Relaxed structures: WMoS2Te2

Biaxial strain was applied to WMoS2Te2 in the (10-10) plane. Positive strain is tensile. Indices refer to the conventional cell of the ordered crystal (P-6m2). The atoms and the rest of the lattice relaxed, so that the only stress is the imposed one.

WMoS2Te2 (P-6m2), -1% biaxial strain in the (10-10) plane, relaxed in rev-vdW-DF2 (VASP):
{"group": "Amm2", "cell": {"a": 13.071, "b": 3.31, "c": 5.827}, "sites": [["Mo", "2a", 0, 0, 0.9994], ["S", "4c", 0.1156, 0, 0.332], ["Te", "4c", 0.354, 0, 0.0016], ["W", "2b", 0.5, 0, 0.3334]]}

WMoS2Te2 (P-6m2), -0.5% biaxial strain in the (10-10) plane, relaxed in rev-vdW-DF2 (VASP):
{"group": "Amm2", "cell": {"a": 13.137, "b": 3.327, "c": 5.818}, "sites": [["Mo", "2a", 0, 0, 0.9997], ["S", "4c", 0.115, 0, 0.3325], ["Te", "4c", 0.3548, 0, 0.001], ["W", "2b", 0.5, 0, 0.3334]]}

WMoS2Te2 (P-6m2), +0.5% biaxial strain in the (10-10) plane, relaxed in rev-vdW-DF2 (VASP):
{"group": "Amm2", "cell": {"a": 13.269, "b": 3.361, "c": 5.776}, "sites": [["Mo", "2a", 0, 0, 0.0006], ["S", "4c", 0.1139, 0, 0.3343], ["Te", "4c", 0.3563, 0, 0.9989], ["W", "2b", 0.5, 0, 0.333]]}

WMoS2Te2 (P-6m2), +1% biaxial strain in the (10-10) plane, relaxed in rev-vdW-DF2 (VASP):
{"group": "Amm2", "cell": {"a": 13.335, "b": 3.377, "c": 5.767}, "sites": [["Mo", "2a", 0, 0, 0.999], ["S", "4c", 0.1132, 0, 0.665], ["Te", "4c", 0.3571, 0, 0.0019], ["W", "2b", 0.5, 0, 0.6672]]}

WMoS2Te2 (P-6m2), +1% biaxial strain in the (10-10) plane, other dimensions held, relaxed in rev-vdW-DF2 (VASP):
{"group": "Amm2", "cell": {"a": 13.335, "b": 3.377, "c": 5.792}, "sites": [["Mo", "2a", 0, 0, 0.9995], ["S", "4c", 0.1131, 0, 0.6657], ["Te", "4c", 0.3574, 0, 0.0011], ["W", "2b", 0.5, 0, 0.6668]]}
